Relaxed structures: Sb2GaP2As

Sheets with different numbers of (001) layers were taken from layered Sb2GaP2As, stacked as in the bulk. Indices refer to the conventional cell of the ordered crystal (Cm). Each sheet stands free in vacuum, and its atoms and in-plane lattice relaxed.

Sb2GaP2As (Cm), relaxed in PBE+D3(BJ) (VASP):
{"group": "Cm", "cell": {"a": 17.468, "b": 3.804, "c": 9.652, "beta": 92.35}, "sites": [["As", "2a", 0.0747, 0, 0.4406], ["As", "2a", 0.4331, 0, 0.7459], ["Ga", "2a", 0.0606, 0.5, 0.8748], ["Ga", "2a", 0.177, 0, 0.6297], ["P", "2a", 0.0243, 0.5, 0.1106], ["P", "2a", 0.1356, 0, 0.8599], ["P", "2a", 0.2477, 0.5, 0.5649], ["P", "2a", 0.3073, 0.5, 0.0666], ["Sb", "2a", 0.1537, 0.5, 0.3124], ["Sb", "2a", 0.2961, 0, 0.8884], ["Sb", "2a", 0.3993, 0.5, 0.5589], ["Sb", "2a", 0.4407, 0.5, 0.1973]]}

A sheet of Sb2GaP2As (Cm), 1 layer, relaxed in PBE+D3(BJ) (VASP):
12
Lattice="8.7164 -0.0628 0 -0.8028 3.7172 0 0 0 21.6032" pbc="T T F"
Sb 6.773 3.408 6.56
P -0.028 1.939 7.247
P 4.571 2.932 7.867
Ga 0.654 2.087 9.48
Sb 4.951 1.069 9.597
P 2.291 0.495 9.858
As 7.411 1.601 11.019
Ga 2.902 0.627 12.123
P 3.914 2.791 12.473
Sb 6.513 3.352 12.777
As 1.69 0.365 14.302
Sb 3.028 2.599 14.928

A sheet of Sb2GaP2As (Cm), 2 layers, relaxed in PBE+D3(BJ) (VASP):
24
Lattice="8.3144 -0.1589 0 -0.8066 3.7348 0 0 0 31.8248" pbc="T T F"
Sb 6.642 3.389 6.429
P 4.151 2.851 7.215
P 0.109 1.978 7.382
Sb 4.673 1.009 8.939
Ga 0.639 2.092 9.695
P 2.355 0.509 10.073
As 6.914 1.493 11.033
Ga 3.221 0.696 12.274
P 3.993 2.817 12.942
Sb 6.54 3.367 12.876
As 1.729 0.373 14.283
Sb 2.809 2.561 15.383
Sb 6.87 3.438 16.577
P 0.491 2.06 17.241
P 4.988 3.032 18.308
Ga 1.05 2.181 19.518
P 2.675 0.578 19.895
Sb 5.46 1.179 20.026
As 7.819 1.689 21.539
Ga 3.05 0.659 22.215
P 4.059 2.831 22.587
Sb 6.541 3.367 23.195
As 1.925 0.416 24.446
Sb 3.259 2.658 25.051
